Relaxed structures: Si3GeSn2

In Si3GeSn2, a fraction x of the Ge atoms was replaced by C. Every composition used one cell of 12 atoms with 2 of these sites, and the atoms and the lattice relaxed.

Si3GeSn2 (Imm2), relaxed in r2SCAN:
{"group": "Imm2", "cell": {"a": 4.123, "b": 4.132, "c": 17.69}, "sites": [["Ge", "2a", 0, 0, 0.4945], ["Si", "2a", 0, 0, 0.1729], ["Si", "2b", 0, 0.5, 0.4201], ["Si", "2b", 0, 0.5, 0.7447], ["Sn", "2a", 0, 0, 0.8325], ["Sn", "2b", 0, 0.5, 0.0854]]}

Si3GeSn2 (Imm2), relaxed in PBEsol:
{"group": "Imm2", "cell": {"a": 4.111, "b": 4.123, "c": 17.638}, "sites": [["Ge", "2b", 0, 0.5, 0.4944], ["Si", "2a", 0, 0, 0.4201], ["Si", "2a", 0, 0, 0.7446], ["Si", "2b", 0, 0.5, 0.1731], ["Sn", "2a", 0, 0, 0.0855], ["Sn", "2b", 0, 0.5, 0.8324]]}

Si3GeSn2 (Imm2), relaxed in HSE12:
{"group": "Imm2", "cell": {"a": 4.112, "b": 4.122, "c": 17.634}, "sites": [["Ge", "2b", 0, 0.5, 0.4946], ["Si", "2a", 0, 0, 0.4199], ["Si", "2a", 0, 0, 0.7448], ["Si", "2b", 0, 0.5, 0.1729], ["Sn", "2a", 0, 0, 0.0854], ["Sn", "2b", 0, 0.5, 0.8324]]}

Si3GeSn2 (Imm2), relaxed in HSE06:
{"group": "Imm2", "cell": {"a": 4.12, "b": 4.13, "c": 17.671}, "sites": [["Ge", "2a", 0, 0, 0.4946], ["Si", "2a", 0, 0, 0.1729], ["Si", "2b", 0, 0.5, 0.4199], ["Si", "2b", 0, 0.5, 0.7447], ["Sn", "2a", 0, 0, 0.8324], ["Sn", "2b", 0, 0.5, 0.0855]]}

Si6GeCSn4 (C2), relaxed in r2SCAN:
{"group": "C2", "cell": {"a": 5.65, "b": 17.076, "c": 5.649, "beta": 90.3}, "sites": [["C", "2a", 0, 0.4942, 0], ["Ge", "2b", 0, 0.991, 0.5], ["Si", "2a", 0, 0.1727, 0], ["Si", "2b", 0, 0.6655, 0.5], ["Si", "4c", 0.2084, 0.4303, 0.2059], ["Si", "4c", 0.248, 0.7443, 0.2669], ["Sn", "2a", 0, 0.836, 0], ["Sn", "2b", 0, 0.3412, 0.5], ["Sn", "4c", 0.2296, 0.5751, 0.7768]]}

Si6GeCSn4 (C2), relaxed in PBEsol:
{"group": "C2", "cell": {"a": 5.632, "b": 17.001, "c": 5.633, "beta": 90.14}, "sites": [["C", "2a", 0, 0.4949, 0], ["Ge", "2b", 0, 0.9887, 0.5], ["Si", "2a", 0, 0.1733, 0], ["Si", "2b", 0, 0.6647, 0.5], ["Si", "4c", 0.2068, 0.4311, 0.2035], ["Si", "4c", 0.2476, 0.7444, 0.2681], ["Sn", "2a", 0, 0.8361, 0], ["Sn", "2b", 0, 0.3419, 0.5], ["Sn", "4c", 0.2311, 0.5747, 0.7772]]}

Si6GeCSn4 (C2), relaxed in HSE12:
{"group": "C2", "cell": {"a": 5.628, "b": 17.016, "c": 5.627, "beta": 90.42}, "sites": [["C", "2a", 0, 0.4944, 0], ["Ge", "2b", 0, 0.9919, 0.5], ["Si", "2a", 0, 0.1725, 0], ["Si", "2b", 0, 0.6652, 0.5], ["Si", "4c", 0.2089, 0.4302, 0.2062], ["Si", "4c", 0.2481, 0.7444, 0.2672], ["Sn", "2a", 0, 0.8358, 0], ["Sn", "2b", 0, 0.3411, 0.5], ["Sn", "4c", 0.228, 0.575, 0.7781]]}

Si6GeCSn4 (C2), relaxed in HSE06:
{"group": "C2", "cell": {"a": 5.639, "b": 17.044, "c": 5.638, "beta": 90.4}, "sites": [["C", "2a", 0, 0.4944, 0], ["Ge", "2b", 0, 0.9916, 0.5], ["Si", "2a", 0, 0.1726, 0], ["Si", "2b", 0, 0.6652, 0.5], ["Si", "4c", 0.2085, 0.4302, 0.2058], ["Si", "4c", 0.2481, 0.7443, 0.2674], ["Sn", "2a", 0, 0.8358, 0], ["Sn", "2b", 0, 0.3412, 0.5], ["Sn", "4c", 0.2283, 0.575, 0.7781]]}

Si3CSn2 (Imm2), relaxed in r2SCAN:
{"group": "Imm2", "cell": {"a": 3.77, "b": 3.895, "c": 16.869}, "sites": [["C", "2b", 0, 0.5, 0.5069], ["Si", "2a", 0, 0, 0.0604], ["Si", "2a", 0, 0, 0.7575], ["Si", "2b", 0, 0.5, 0.8333], ["Sn", "2a", 0, 0, 0.4353], ["Sn", "2b", 0, 0.5, 0.1566]]}

Si3CSn2 (Imm2), relaxed in PBEsol:
{"group": "Imm2", "cell": {"a": 3.743, "b": 3.875, "c": 16.862}, "sites": [["C", "2b", 0, 0.5, 0.5076], ["Si", "2a", 0, 0, 0.0588], ["Si", "2a", 0, 0, 0.7577], ["Si", "2b", 0, 0.5, 0.8335], ["Sn", "2a", 0, 0, 0.4364], ["Sn", "2b", 0, 0.5, 0.156]]}

Si3CSn2 (Imm2), relaxed in HSE12:
{"group": "Imm2", "cell": {"a": 3.764, "b": 3.88, "c": 16.731}, "sites": [["C", "2b", 0, 0.5, 0.5061], ["Si", "2a", 0, 0, 0.0613], ["Si", "2a", 0, 0, 0.757], ["Si", "2b", 0, 0.5, 0.8338], ["Sn", "2a", 0, 0, 0.4345], ["Sn", "2b", 0, 0.5, 0.1574]]}

Si3CSn2 (Imm2), relaxed in HSE06:
{"group": "Imm2", "cell": {"a": 3.759, "b": 3.888, "c": 16.813}, "sites": [["C", "2a", 0, 0, 0.5064], ["Si", "2a", 0, 0, 0.8335], ["Si", "2b", 0, 0.5, 0.0607], ["Si", "2b", 0, 0.5, 0.7574], ["Sn", "2a", 0, 0, 0.1568], ["Sn", "2b", 0, 0.5, 0.4352]]}
